Relaxed structures: Fe3TlTe3

A uniaxial stress strained Fe3TlTe3 along [0001]. Positive strain is tensile. The atoms and the rest of the lattice relaxed, so that the only stress is the imposed one.

Fe3TlTe3 (P63/m), spin-polarized, relaxed in PBE (VASP):
{"group": "P6_3/m", "cell": {"a": 9.464, "c": 4.249}, "sites": [["Fe", "6h", 0.0197, 0.1609, 0.75], ["Te", "6h", 0.043, 0.3453, 0.25], ["Tl", "2d", "1/3", "2/3", 0.75]]}

Fe3TlTe3 (P63/m), +0.8% uniaxial strain along [0001], spin-polarized, relaxed in PBE (VASP):
{"group": "P6_3/m", "cell": {"a": 9.445, "c": 4.283}, "sites": [["Fe", "6h", 0.0203, 0.1612, 0.75], ["Te", "6h", 0.0441, 0.3455, 0.25], ["Tl", "2d", "1/3", "2/3", 0.75]]}

Fe3TlTe3 (P63/m), +1.6% uniaxial strain along [0001], spin-polarized, relaxed in PBE (VASP):
{"group": "P6_3/m", "cell": {"a": 9.425, "c": 4.317}, "sites": [["Fe", "6h", 0.0209, 0.1616, 0.75], ["Te", "6h", 0.0453, 0.3457, 0.25], ["Tl", "2d", "1/3", "2/3", 0.75]]}

Fe3TlTe3 (P63/m), +2.4% uniaxial strain along [0001], spin-polarized, relaxed in PBE (VASP):
{"group": "P6_3/m", "cell": {"a": 9.406, "c": 4.351}, "sites": [["Fe", "6h", 0.0216, 0.162, 0.75], ["Te", "6h", 0.0466, 0.346, 0.25], ["Tl", "2d", "1/3", "2/3", 0.75]]}

Fe3TlTe3 (P63/m), +2.4% uniaxial strain along [0001], other dimensions held, spin-polarized, relaxed in PBE (VASP):
{"group": "P6_3/m", "cell": {"a": 9.464, "c": 4.351}, "sites": [["Fe", "6h", 0.0211, 0.161, 0.75], ["Te", "6h", 0.0455, 0.3438, 0.25], ["Tl", "2d", "1/3", "2/3", 0.75]]}
